Computed properties of CrFe2Ru (I-4m2)

CrFe2Ru was modelled from CrFe2Rh (I4/mmm) by replacing Rh by Ru, then relaxing it anew from a structure of space group I-4m2.

Method
The geometry is from PBEsol (our DFT code, 420 eV cutoff) under symmetry constraints. Values from the machine-learned potential PET-OMat-S follow a separate relaxation.

Computing times, on virtual CPUs of a shared Intel Xeon server
Method | k-points | One run
PBEsol (our DFT code) | 13×13×13 | 3.9 min on 1 CPU
r2SCAN (GPAW) | 13×13×13 | not given
RPA@PBEsol (VASP) | n/a | not given
PET-OMat-S | n/a | under 1 s on 1 CPU
PBEsol+DMFT (w2dynamics) | 20×20×20 | not given
One run is the wall time to compute the 4-atom cell from scratch, at fixed geometry with those k-points, plus any analysis of its bands, orbitals and charges, which differs between methods. The RPA's time for a cell covers about twenty starts of its program, on the primitive cell and several k-meshes, which count as one run. DMFT's k-points and times are for primitive cells, which can have fewer atoms, and one run covers its bands and all the iterations of its loop.

Bulk CrFe2Ru (I-4m2) was computed with parallel spins. At its relaxed geometry under PBEsol, the lower of two antiparallel starts ends about 30 meV per magnetic atom higher, and no other order was tried.

Structure
{"space_group": "I-4m2 (No. 119)", "abc_angstrom": [3.588, 3.588, 7.087], "angles": [90, 90, 90], "sites": [["Cr", "2a", 0, 0, 0], ["Fe", "2b", 0, 0, 0.5], ["Fe", "2d", 0.5, 0, 0.25], ["Ru", "2c", 0, 0.5, 0.25]]}

Properties
Property | Method and value
Formation energy (eV/atom) | PET-OMat-S gives 0.100
Volume per atom (Å³) | PET-OMat-S gives 11.87
Bulk modulus (GPa) | PET-OMat-S gives 54

The hybrid HSE06 in our DFT code has no result, as its electronic state failed the program's own checks. The hybrid HSE03 in our DFT code has no result, as its electronic state failed the program's own checks. Dynamical mean-field theory (PBEsol+DMFT in w2dynamics; U = 4.5 eV and J = 0.7 eV on Cr d; U = 6.6 eV and J = 0.82 eV on Fe d; U = 4.7 eV and J = 0.62 eV on Ru d) describes the paramagnet at 600 K. Such results depend on U and J. The paramagnet is a Fermi liquid. It has a mass enhancement of 1.8 and unscreened d moments of up to 0.8 μB.

Stability
At 0 K, PET-OMat-S finds no imaginary vibration in a supercell of 32 atoms. In PBEsol another structure, of space group I4/mmm, lies 4 meV/atom lower. The RPA's numerical error is about 5 meV per atom in a crystal with a clear gap and 15 in one without (40 in a magnetic metal), or at times three times that, so it doesn't resolve smaller differences. Its formation energies count from magnetic elements whose own energies can be 0.1 to 0.2 eV per atom off. In RPA@PBEsol (VASP), at the PBEsol geometry and so with some strain energy, this crystal's formation energy from the elements is 0.127 eV/atom, and another structure, of space group P4mm, lies 32 meV/atom lower.